Relaxed structures: YSc2In2N5

In YSc2In2N5, every In atom was replaced by Al or Ga. Each began in the structure of YSc2In2N5, and the atoms and the lattice relaxed within its symmetry.

YSc2Al2N5 (R3m), relaxed in PBEsol (VASP):
{"group": "R3m", "cell": {"a": 3.121, "c": 37.846}, "sites": [["Al", "3a", 0, 0, 0.3966], ["Al", "3a", 0, 0, 0.6018], ["N", "3a", 0, 0, 0.0925], ["N", "3a", 0, 0, 0.2981], ["N", "3a", 0, 0, 0.5035], ["N", "3a", 0, 0, 0.7001], ["N", "3a", 0, 0, 0.9055], ["Sc", "3a", 0, 0, 0.2047], ["Sc", "3a", 0, 0, 0.9992], ["Y", "3a", 0, 0, 0.798]]}

YSc2Ga2N5 (R3m), relaxed in PBEsol (VASP):
{"group": "R3m", "cell": {"a": 3.183, "c": 37.859}, "sites": [["Ga", "3a", 0, 0, 0.397], ["Ga", "3a", 0, 0, 0.6017], ["N", "3a", 0, 0, 0.094], ["N", "3a", 0, 0, 0.2992], ["N", "3a", 0, 0, 0.5032], ["N", "3a", 0, 0, 0.6989], ["N", "3a", 0, 0, 0.9038], ["Sc", "3a", 0, 0, 0.2044], ["Sc", "3a", 0, 0, 0.9994], ["Y", "3a", 0, 0, 0.7984]]}

YSc2Ga2N5 (R3m), held on the lattice of YSc2In2N5, relaxed in PBEsol (VASP):
{"group": "R3m", "cell": {"a": 3.294, "c": 39.416}, "sites": [["Ga", "3a", 0, 0, 0.3981], ["Ga", "3a", 0, 0, 0.6022], ["N", "3a", 0, 0, 0.0972], ["N", "3a", 0, 0, 0.3016], ["N", "3a", 0, 0, 0.4975], ["N", "3a", 0, 0, 0.701], ["N", "3a", 0, 0, 0.9055], ["Sc", "3a", 0, 0, 0.0002], ["Sc", "3a", 0, 0, 0.7957], ["Y", "3a", 0, 0, 0.2011]]}
